Hf3Zr5Zn2 (Amm2)

Hf3Zr5Zn2 was modelled from Ti4Zn (I4/mmm) by replacing 37.5% of the Ti by Hf in an ordered pattern, then replacing Ti by Zr.

Method
VASP relaxed the cell in PBEsol, with PBE PAW potentials (Zn, Zr_sv, Hf_pv), a 500 eV cutoff, Gaussian smearing of 0.1 eV. A copy was also relaxed with the machine-learned potential PET-OMat-S and r2SCAN (VASP).

Computing times, on virtual CPUs of a shared Intel Xeon server
Method | k-points | One run
PBEsol (VASP) | 7×7×7 | 95 s on 8 CPUs
r2SCAN (VASP) | 7×7×7 | 2.8 min on 16 CPUs
rMS-RPBEl (VASP) | 7×7×7 | 4.5 min on 8 CPUs
PET-OMat-S | n/a | under 1 s on 1 CPU
One run is the wall time to compute the 10-atom cell from scratch, at fixed geometry with those k-points, plus any analysis of its bands, orbitals and charges, which differs between methods.

The density of states is a broadened average over interpolated bands, and can be 20% or more from the value at the Fermi level itself.

Structure
Orthorhombic, Amm2 (No. 38), with a = 4.479 Å, b = 4.479 Å, c = 20.292 Å
Zr 2a (0, 0, 0.8039), 2b (1/2, 0, 0.3039), 2a (0, 0, 0.1955), 2a (0, 0, 0.5885), 2b (1/2, 0, 0.9124)
Hf 2b (1/2, 0, 0.6947), 2b (1/2, 0, 0.0897), 2a (0, 0, 0.4111)
Zn 2a (0, 0, 0.0003), 2b (1/2, 0, 0.5001)

Stability
At 0 K, PET-OMat-S finds no imaginary vibration in a supercell of 40 atoms.

Properties
Formation energy (eV/atom): PBEsol gives −0.086, PET-OMat-S gives −0.087
Volume per atom (Å³): PBEsol gives 20.35, PET-OMat-S gives 21.28, r2SCAN gives 21.12
Bulk modulus (GPa): PET-OMat-S gives 93
Density of states at E_F (states/eV per atom): PBEsol gives 1.09, r2SCAN gives 1.06

It has no band gap in PBEsol, and the states at the Fermi level are mainly Zr d and Hf d.